Relaxed structures: Ag3BiO4

The Ag and Bi atoms of Ag3BiO4 were arranged in different patterns on the sites that they share. All patterns used one cell of 16 atoms with 8 of these sites, and the atoms and the lattice relaxed.

Ag3BiO4 (Fmm2), relaxed in PBEsol:
{"group": "Fmm2", "cell": {"a": 7.201, "b": 7.204, "c": 10.342}, "sites": [["Ag", "4a", 0, 0, 0.9999], ["Ag", "8b", 0.25, 0.25, 0.25], ["Bi", "4a", 0, 0, 0.5], ["O", "8c", 0, 0.2332, 0.3827], ["O", "8d", 0.2332, 0, 0.6174]]}
